Relaxed structures: Pd5TlAs

A uniaxial stress strained Pd5TlAs along [100]. Positive strain is tensile. Indices refer to the conventional cell of the ordered crystal (P4/mmm). The atoms and the rest of the lattice relaxed, so that the only stress is the imposed one.

Pd5TlAs (P4/mmm), -2% uniaxial strain along [100], relaxed in r2SCAN (VASP):
{"group": "Pmmm", "cell": {"a": 3.956, "b": 4.083, "c": 7.156}, "sites": [["As", "1c", 0, 0, 0.5], ["Pd", "1a", 0, 0, 0], ["Pd", "2r", 0, 0.5, 0.2946], ["Pd", "2s", 0.5, 0, 0.2919], ["Tl", "1f", 0.5, 0.5, 0]]}

Pd5TlAs (P4/mmm), -2% uniaxial strain along [100], relaxed in PBEsol (VASP):
{"group": "Pmmm", "cell": {"a": 3.925, "b": 4.049, "c": 7.079}, "sites": [["As", "1c", 0, 0, 0.5], ["Pd", "1a", 0, 0, 0], ["Pd", "2r", 0, 0.5, 0.2939], ["Pd", "2s", 0.5, 0, 0.291], ["Tl", "1f", 0.5, 0.5, 0]]}

Pd5TlAs (P4/mmm), -1% uniaxial strain along [100], relaxed in r2SCAN (VASP):
{"group": "Pmmm", "cell": {"a": 3.997, "b": 4.06, "c": 7.134}, "sites": [["As", "1c", 0, 0, 0.5], ["Pd", "1a", 0, 0, 0], ["Pd", "2r", 0, 0.5, 0.2938], ["Pd", "2s", 0.5, 0, 0.2925], ["Tl", "1f", 0.5, 0.5, 0]]}

Pd5TlAs (P4/mmm), -1% uniaxial strain along [100], relaxed in PBEsol (VASP):
{"group": "Pmmm", "cell": {"a": 3.965, "b": 4.026, "c": 7.057}, "sites": [["As", "1c", 0, 0, 0.5], ["Pd", "1a", 0, 0, 0], ["Pd", "2r", 0, 0.5, 0.293], ["Pd", "2s", 0.5, 0, 0.2916], ["Tl", "1f", 0.5, 0.5, 0]]}

Pd5TlAs (P4/mmm), +1% uniaxial strain along [100], relaxed in r2SCAN (VASP):
{"group": "Pmmm", "cell": {"a": 4.013, "b": 4.077, "c": 7.103}, "sites": [["As", "1c", 0, 0, 0.5], ["Pd", "1a", 0, 0, 0], ["Pd", "2r", 0, 0.5, 0.2936], ["Pd", "2s", 0.5, 0, 0.2923], ["Tl", "1f", 0.5, 0.5, 0]]}

Pd5TlAs (P4/mmm), +1% uniaxial strain along [100], relaxed in PBEsol (VASP):
{"group": "Pmmm", "cell": {"a": 3.983, "b": 4.045, "c": 7.023}, "sites": [["As", "1c", 0, 0, 0.5], ["Pd", "1a", 0, 0, 0], ["Pd", "2r", 0, 0.5, 0.2928], ["Pd", "2s", 0.5, 0, 0.2914], ["Tl", "1f", 0.5, 0.5, 0]]}

Pd5TlAs (P4/mmm), +2% uniaxial strain along [100], relaxed in r2SCAN (VASP):
{"group": "Pmmm", "cell": {"a": 3.989, "b": 4.118, "c": 7.093}, "sites": [["As", "1c", 0, 0, 0.5], ["Pd", "1a", 0, 0, 0], ["Pd", "2r", 0, 0.5, 0.2941], ["Pd", "2s", 0.5, 0, 0.2916], ["Tl", "1f", 0.5, 0.5, 0]]}

Pd5TlAs (P4/mmm), +2% uniaxial strain along [100], relaxed in PBEsol (VASP):
{"group": "Pmmm", "cell": {"a": 3.96, "b": 4.085, "c": 7.012}, "sites": [["As", "1c", 0, 0, 0.5], ["Pd", "1a", 0, 0, 0], ["Pd", "2r", 0, 0.5, 0.2934], ["Pd", "2s", 0.5, 0, 0.2908], ["Tl", "1f", 0.5, 0.5, 0]]}

Pd5TlAs (P4/mmm), +2% uniaxial strain along [100], other dimensions held, relaxed in r2SCAN (VASP):
{"group": "Pmmm", "cell": {"a": 4.037, "b": 4.118, "c": 7.115}, "sites": [["As", "1c", 0, 0, 0.5], ["Pd", "1a", 0, 0, 0], ["Pd", "2r", 0, 0.5, 0.2937], ["Pd", "2s", 0.5, 0, 0.2922], ["Tl", "1f", 0.5, 0.5, 0]]}

Pd5TlAs (P4/mmm), +2% uniaxial strain along [100], other dimensions held, relaxed in PBEsol (VASP):
{"group": "Pmmm", "cell": {"a": 4.005, "b": 4.085, "c": 7.038}, "sites": [["As", "1c", 0, 0, 0.5], ["Pd", "1a", 0, 0, 0], ["Pd", "2r", 0, 0.5, 0.293], ["Pd", "2s", 0.5, 0, 0.2914], ["Tl", "1f", 0.5, 0.5, 0]]}
